Tetragonal CsLaVO4 from first principles

The starting structure is that of KLaTiO4 (P4/nmm), with Ti replaced by V, and K replaced by Cs.

VASP relaxed the atoms and the lattice in PBE+U, with PBE PAW potentials (O, V_pv, Cs_sv, La), a 520 eV cutoff, Gaussian smearing of 0.05 eV, U = 3.25 eV on V d and 4×4×2 k-points along the computed cell's own vectors. r2SCAN was run once at that geometry, with no U, from the same starting spins. The spins are collinear and spin–orbit coupling is left out, so no moment has an orbital part. An atom's moment is the part within a sphere round it, so the atoms' moments needn't add up to the cell's. In a test, such moments on V to Ni lay typically 0.2 to 0.4 μB from measured ordered moments. In a test, a search of spin orders like the one below ended with antiparallel spins for three in four known antiferromagnets, and with parallel ones for seven in eight ferromagnets.

Computing times, on virtual CPUs of a shared Intel Xeon server
Method | k-points | Work | Runs | Total CPU time
PBE+U (VASP) | 4×4×2 | 1 cell of 28 atoms, relaxed | 11 | 9.8 h
r2SCAN (VASP) | 4×4×2 | 1 cell of 28 atoms, fixed geometry | 1 | 2.8 h
A total includes any relaxation, mostly from another method's geometry, and further runs for band edges, spin states, other properties or references, whose cells and meshes can differ.

The PBE+U formation energy is against the pure elements, each relaxed by the same method but with no U on V. It includes the fitted corrections of Wang et al. (2021) that the Materials Project uses: −0.687 eV for each O and −1.700 eV for each V. In a test on known compounds, such values lay typically 0.05 eV per atom from measured enthalpies, and over 0.18 in one case of ten. It doesn't show whether the crystal is stable against other compounds.

The crystal is tetragonal (P4/nmm). Its 28-atom cell in JSON:
{"lattice_angstrom": [[-4.0176, -4.0176, 0.0], [-4.0176, 4.0176, 0.0], [0.0, 0.0, -14.2576]], "species": ["O", "O", "O", "O", "O", "O", "O", "O", "O", "O", "O", "O", "O", "O", "O", "O", "V", "V", "V", "V", "Cs", "Cs", "Cs", "Cs", "La", "La", "La", "La"], "fractional": [[0.0, 0.0, 0.7992], [0.5, 0.0, 0.7992], [0.5, 0.0, 0.2008], [0.0, 0.0, 0.2008], [0.75, 0.25, 0.3424], [0.75, 0.75, 0.6576], [0.75, 0.25, 0.067], [0.75, 0.75, 0.933], [0.5, 0.5, 0.7992], [0.0, 0.5, 0.7992], [0.0, 0.5, 0.2008], [0.5, 0.5, 0.2008], [0.25, 0.75, 0.3424], [0.25, 0.25, 0.6576], [0.25, 0.75, 0.067], [0.25, 0.25, 0.933], [0.75, 0.75, 0.7795], [0.75, 0.25, 0.2205], [0.25, 0.25, 0.7795], [0.25, 0.75, 0.2205], [0.75, 0.25, 0.6128], [0.75, 0.75, 0.3872], [0.25, 0.75, 0.6128], [0.25, 0.25, 0.3872], [0.75, 0.25, 0.9017], [0.75, 0.75, 0.0983], [0.25, 0.75, 0.9017], [0.25, 0.25, 0.0983]]}

Spin moments in μB, in the same order of atoms:
PBE+U: 0.00 0.00 0.00 0.00 −0.07 −0.07 −0.01 −0.01 0.00 0.00 0.00 0.00 0.07 0.07 0.01 0.01 1.00 1.00 −1.00 −1.00 0.00 0.00 0.00 0.00 0.00 0.00 0.00 0.00
r2SCAN: 0.00 0.00 0.00 0.00 −0.09 −0.09 −0.01 −0.01 0.00 0.00 0.00 0.00 0.09 0.09 0.01 0.01 0.95 0.95 −0.95 −0.95 0.00 0.00 0.00 0.00 0.00 0.00 0.00 0.00

Net spin moment of the 28-atom cell: PBE+U gives 0.00 μB, r2SCAN gives 0.00 μB
Formation energy: PBE+U gives −2.900 eV/atom
Volume: PBE+U gives 16.44 Å³ per atom

In PBE+U the state given has antiparallel spins that cancel, and a gap at the computed k-points. Its spins started with sizes of 3 μB on V. The cell was doubled to hold this order. The crystal was first relaxed from a start with parallel spins, and two other patterns of signs were then tried at that geometry. The lower lay 42 meV per atom of V below the first state, so it was relaxed in its turn and is the one given. The first had parallel spins, with a net moment of 4.00 μB for this cell. An order that wasn't tried may lie lower. The relaxation kept the symmetry of the atoms and their starting spins. Any distortions of under 0.02 Å were then averaged out.